Tetragonal ScHfCu4 from first principles

This crystal was built from ScHfAu4 (P4/mmm) by replacing Au by Cu.

The DFT code relaxed the cell in r2SCAN, with the DFT code's soft PAW datasets, plane waves to 500 eV, Gaussian smearing of 0.1 eV. A copy was also relaxed with the hybrid HSE06.

Computing times, on virtual CPUs of a shared AMD EPYC server
Method | k-points | One run
r2SCAN | 11×11×4 | 44 s on 1 CPU
r2SCAN+SOC | 11×11×4 | 65 s on 1 CPU
HSE06 | 9×9×3 | 29 s on 4 CPUs
One run is the wall time to compute the 6-atom cell from scratch, at fixed geometry with those k-points, plus any analysis of its bands, orbitals and charges, which differs between methods.

The plasma energy is the unscreened one, from the bands' slopes on the Fermi surface, which was sampled on a fine grid of its own, and not on the k-mesh. It is not the plasmon's energy, which is shifted by transitions between bands. Among metals that have been measured, Drude fits to optical data mostly come within 10% of such values for simple and noble metals. They are up to about 40% lower for transition metals and their compounds, and lower still for strongly correlated ones. The mean over directions is a root mean square, and can be far from the value in any one direction: here the values in the basal plane and along c differ by a factor of up to 2.1. Spin-orbit coupling can matter with Hf: in tests on metals with 5d elements, it lowered the plasma energy by 5% typically and 17% at most. The resistivity is only the part that phonons cause in a perfect, ordered crystal, by the Boltzmann equation with harmonic phonons and no thermal expansion. In tests, half of 74 compounds measured 1.1 to 2 times r2SCAN's value, or 1.2 to 2.1 times PBEsol's, in part from their defects. A quarter measured more, carbides often several times as much, and a few about a third less than was computed. Spin-orbit coupling is left out, and can matter with Hf: in tests with Ta, W, Re, Ir and Pt, leaving it out put the resistivity 4 to 36% low. The mean over directions is the inverse of the mean conductivity, and is near a polycrystal's value. HSE06 tends to make a metal's bands too wide and its moments too large, so a GGA is often nearer to measurement.

Property | r2SCAN | HSE06
Formation energy (eV/atom) | −0.203 | −0.194
Volume per atom (Å³) | 14.85 | 15.21
Resistivity from phonons at 300 K (mean over directions), in μΩ cm | 28.0 | n/a
Drude plasma energy (mean over directions), in eV | 3.63 | n/a

It has no band gap in r2SCAN. It has none in HSE06 either.

At 0 K, r2SCAN finds no imaginary vibration in a supercell of 192 atoms.

{"space_group": "P4/mmm (No. 123)", "abc_angstrom": [3.279, 3.279, 8.286], "angles": [90, 90, 90], "sites": [["Sc", "1a", 0, 0, 0], ["Hf", "1d", 0.5, 0.5, 0.5], ["Cu", "2g", 0, 0, 0.3257], ["Cu", "2h", 0.5, 0.5, 0.1751]]}